Relaxed structures: Mg5Au3

In Mg5Au3, one Mg atom in 20 (8-fold site) was replaced by Li or Cd. All runs used one cell of 32 atoms, in which the atoms and the lattice relaxed.

Mg5Au3 (P63/mcm), relaxed in r2SCAN (our DFT code):
{"group": "P6_3/mcm", "cell": {"a": 7.931, "c": 5.637}, "sites": [["Au", "6g", 0, 0.3879, 0.75], ["Mg", "4d", "1/3", "2/3", 0], ["Mg", "6g", 0, 0.2553, 0.25]]}

Mg5Au3 (P63/mcm), relaxed in PBEsol (our DFT code):
{"group": "P6_3/mcm", "cell": {"a": 7.916, "c": 5.597}, "sites": [["Au", "6g", 0, 0.3906, 0.75], ["Mg", "4d", "1/3", "2/3", 0], ["Mg", "6g", 0, 0.2527, 0.25]]}

Mg5Au3 (P63/mcm), relaxed in r2SCAN-L (VASP):
{"group": "P6_3/mcm", "cell": {"a": 7.922, "c": 5.679}, "sites": [["Au", "6g", 0, 0.3863, 0.75], ["Mg", "4d", "1/3", "2/3", 0], ["Mg", "6g", 0, 0.2558, 0.25]]}

Li substituting for Mg (8-fold site) in Mg5Au3 (P63/mcm), 1 in 20, relaxed in r2SCAN (our DFT code):
{"group": "P312", "cell": {"a": 7.953, "c": 11.074}, "sites": [["Au", "6l", 0.0006, 0.388, 0.3739], ["Au", "6l", 0.3886, 0.0005, 0.878], ["Li", "1c", "1/3", "2/3", 0], ["Mg", "1d", "1/3", "2/3", 0.5], ["Mg", "1e", "2/3", "1/3", 0], ["Mg", "1f", "2/3", "1/3", 0.5], ["Mg", "2h", "1/3", "2/3", 0.2427], ["Mg", "2i", "2/3", "1/3", 0.2494], ["Mg", "6l", 0.0015, 0.2564, 0.1238], ["Mg", "6l", 0.2559, 0, 0.6264]]}

Li substituting for Mg (8-fold site) in Mg5Au3 (P63/mcm), 1 in 20, relaxed in PBEsol (our DFT code):
{"group": "P312", "cell": {"a": 7.937, "c": 10.996}, "sites": [["Au", "6l", 0.0008, 0.3905, 0.3742], ["Au", "6l", 0.3908, 0.0001, 0.8788], ["Li", "1c", "1/3", "2/3", 0], ["Mg", "1d", "1/3", "2/3", 0.5], ["Mg", "1e", "2/3", "1/3", 0], ["Mg", "1f", "2/3", "1/3", 0.5], ["Mg", "2h", "1/3", "2/3", 0.2423], ["Mg", "2i", "2/3", "1/3", 0.2493], ["Mg", "6l", 0.0014, 0.2543, 0.1241], ["Mg", "6l", 0.2537, 0.0001, 0.6267]]}

Cd substituting for Mg (8-fold site) in Mg5Au3 (P63/mcm), 1 in 20, relaxed in r2SCAN (our DFT code):
{"group": "P312", "cell": {"a": 7.956, "c": 11.234}, "sites": [["Au", "6l", 0.0012, 0.3886, 0.3739], ["Au", "6l", 0.3866, 0.0045, 0.8715], ["Cd", "1c", "1/3", "2/3", 0], ["Mg", "1d", "1/3", "2/3", 0.5], ["Mg", "1e", "2/3", "1/3", 0], ["Mg", "1f", "2/3", "1/3", 0.5], ["Mg", "2h", "1/3", "2/3", 0.2486], ["Mg", "2i", "2/3", "1/3", 0.2504], ["Mg", "6l", 0.0007, 0.2575, 0.1242], ["Mg", "6l", 0.256, 0.0007, 0.6236]]}

Cd substituting for Mg (8-fold site) in Mg5Au3 (P63/mcm), 1 in 20, relaxed in PBEsol (our DFT code):
{"group": "P312", "cell": {"a": 7.938, "c": 11.152}, "sites": [["Au", "6l", 0.0011, 0.3914, 0.3742], ["Au", "6l", 0.3894, 0.0042, 0.872], ["Cd", "1c", "1/3", "2/3", 0], ["Mg", "1d", "1/3", "2/3", 0.5], ["Mg", "1e", "2/3", "1/3", 0], ["Mg", "1f", "2/3", "1/3", 0.5], ["Mg", "2h", "1/3", "2/3", 0.2484], ["Mg", "2i", "2/3", "1/3", 0.2504], ["Mg", "6l", 0.0008, 0.2549, 0.1242], ["Mg", "6l", 0.2531, 0.0007, 0.6242]]}
